Relaxed structures: WMoO6

The amount of N in WMoO6 was varied, by putting it in place of one O atom (site 2 of 6) in cells of 32 and 16 atoms. In each cell the atoms and the lattice relaxed.

N substituting for O (site 2 of 6) in WMoO6 (P21/m), 4.17% N, spin-polarized, relaxed in rev-vdW-DF2 (VASP):
32
Lattice="-3.8504 3.7388 -0.0502 3.8504 3.7388 0.0502 3.636 0 -14.1895" pbc="T T T"
O 3.626 0.935 -13.176
O 3.597 4.674 -13.249
O 1.758 2.789 -12.988
O 5.608 2.819 -12.938
Mo 3.85 2.81 -12.708
Mo 3.85 6.538 -12.708
O 3.701 2.846 -11.03
O 3.701 6.501 -11.03
O 1.806 0.935 -10.286
O 1.75 4.674 -10.289
W 1.683 0.935 -8.583
W 1.677 4.674 -8.584
O -0.143 4.674 -8.336
O 3.707 4.674 -8.323
O 1.843 2.805 -8.043
O 1.843 6.542 -8.043
O 1.791 0.935 -6.166
O 1.817 4.674 -6.148
O -0.06 2.818 -5.901
O 3.79 2.79 -5.85
W 1.968 2.801 -5.623
W 1.968 6.546 -5.623
O 1.867 2.781 -3.916
O 1.867 6.566 -3.916
N -0.102 0.935 -3.174
O -0.033 4.674 -3.126
Mo -0.185 0.935 -1.436
Mo -0.228 4.674 -1.45
O -2.028 4.674 -1.323
O 1.883 4.674 -1.279
O 0.003 2.85 -0.894
O 0.003 6.497 -0.894

N substituting for O (site 2 of 6) in WMoO6 (P21/m), 8.33% N, spin-polarized, relaxed in rev-vdW-DF2 (VASP):
16
Lattice="0 -3.74 0 -3.8504 0 0.0117 0.0387 0 -14.257" pbc="T T T"
O -0.001 -2.805 -13.25
O -1.856 -0.935 -13.007
Mo -3.61 -0.935 -12.75
O -3.739 -0.935 -11.067
O -1.808 -2.805 -10.317
W -1.724 -2.805 -8.613
O -3.754 -2.805 -8.351
O -1.891 -0.935 -8.068
O -1.875 -2.805 -6.183
O -0.013 -0.935 -5.911
W -2.045 -0.935 -5.659
O -1.954 -0.935 -3.947
N -0.045 -2.805 -3.151
O -2.057 -2.805 -1.414
Mo -0.228 -2.805 -1.428
O -0.044 -0.935 -0.858
